Relaxed structures: LaAg3Zn2

One point defect at a time was put into LaAg3Zn2: La-on-Ag antisite; La vacancy; La interstitial. The perfect cell has 36 atoms. Its lattice was held, and the atoms relaxed.

A neutral La-on-Ag antisite in LaAg3Zn2 (P6/mmm), 36-atom cell, relaxed in r2SCAN:
36
Lattice="0 -9.8308 0 8.5138 -4.9154 0 -2.8379 4.9154 8.5842" pbc="T T T"
La 0.011 -9.832 0.007
Zn 0.033 -6.598 0.005
Zn 0.033 -3.235 0.005
Ag 6.979 -12.133 2.142
La 3.555 -9.832 2.141
Ag 6.979 -7.531 2.142
Ag 4.156 -6.917 2.067
Ag 0.003 -4.917 2.128
Ag 4.156 -2.916 2.067
Ag 1.362 -7.449 2.186
Ag 6.04 -4.917 2.167
Ag 1.362 -2.384 2.186
Zn 5.625 -6.556 4.27
Zn 0.017 -6.527 4.308
La 2.773 -4.917 4.287
Zn 0.017 -3.306 4.308
Zn 5.625 -3.277 4.27
La 0.004 -0.001 4.299
Zn 2.813 -8.017 4.378
Zn 2.813 -1.816 4.378
La 5.77 -9.832 4.479
Ag -1.449 -2.417 6.337
Ag 2.831 -0.001 6.315
Ag -1.449 2.415 6.337
Ag 5.634 -4.917 6.407
Ag 1.384 -7.375 6.48
Ag 4.238 -7.35 6.495
Ag -0.06 -4.917 6.55
Ag 1.384 -2.458 6.48
Ag 4.238 -2.483 6.495
La 2.95 -4.917 8.388
Zn -0.149 -3.117 8.507
Zn 2.861 -1.537 8.547
La -0.096 -0.001 8.504
Zn 2.861 1.535 8.547
Zn -0.149 3.115 8.507

A neutral La-on-Ag antisite in LaAg3Zn2 (P6/mmm), 36-atom cell, relaxed in PBEsol:
36
Lattice="0 -9.7231 0 8.4205 -4.8616 0 -2.8068 4.8616 8.5049" pbc="T T T"
La 0.018 -9.724 0.003
Zn 0.021 -6.522 0.01
Zn 0.021 -3.203 0.01
Ag 6.882 -11.977 2.122
La 3.595 -9.724 2.118
Ag 6.882 -7.472 2.122
Ag 4.086 -6.811 2.06
Ag 0.026 -4.863 2.111
Ag 6.002 -4.863 2.144
Ag 4.086 -2.914 2.06
Ag 1.341 -7.392 2.159
Ag 1.341 -2.334 2.159
Zn 5.566 -6.481 4.232
Zn 5.566 -3.244 4.232
Zn 2.792 -7.945 4.316
Zn 0.003 -6.465 4.259
La 2.729 -4.863 4.267
Zn 0.003 -3.261 4.259
Zn 2.792 -1.78 4.316
La 0.013 -0.001 4.263
La 5.697 -9.724 4.451
Ag -1.435 -2.395 6.295
Ag 2.797 -0.001 6.267
Ag -1.435 2.393 6.295
Ag 1.369 -7.296 6.402
Ag 4.19 -7.275 6.432
Ag 5.568 -4.863 6.351
Ag 4.19 -2.451 6.432
Ag 1.369 -2.429 6.402
Ag -0.059 -4.863 6.477
La 2.903 -4.863 8.299
Zn -0.12 -3.097 8.442
La -0.104 -0.001 8.414
Zn -0.12 3.095 8.442
Zn 2.822 -1.532 8.475
Zn 2.822 1.53 8.475

A neutral La vacancy in LaAg3Zn2 (P6/mmm), 36-atom cell, relaxed in r2SCAN:
{"group": "R-3m", "cell": {"a": 9.831, "c": 25.753}, "sites": [["Ag", "18h", 0.0001, 0.5001, 0.9231], ["Ag", "18h", 0.0066, 0.5033, 0.2479], ["Ag", "18h", 0.0077, 0.5039, 0.4193], ["La", "3b", 0, 0, 0.5], ["La", "6c", 0, 0, 0.1646], ["La", "6c", 0, 0, 0.332], ["Zn", "18f", 0, 0.3012, 0], ["Zn", "18g", 0, 0.3292, 0.5]]}

A neutral La vacancy in LaAg3Zn2 (P6/mmm), 36-atom cell, relaxed in PBEsol:
{"group": "R-3m", "cell": {"a": 9.723, "c": 25.515}, "sites": [["Ag", "18h", 0.0002, 0.5001, 0.9231], ["Ag", "18h", 0.0063, 0.5031, 0.2479], ["Ag", "18h", 0.0073, 0.5037, 0.4196], ["La", "3b", 0, 0, 0.5], ["La", "6c", 0, 0, 0.1646], ["La", "6c", 0, 0, 0.3319], ["Zn", "18f", 0, 0.302, 0], ["Zn", "18g", 0, 0.3284, 0.5]]}
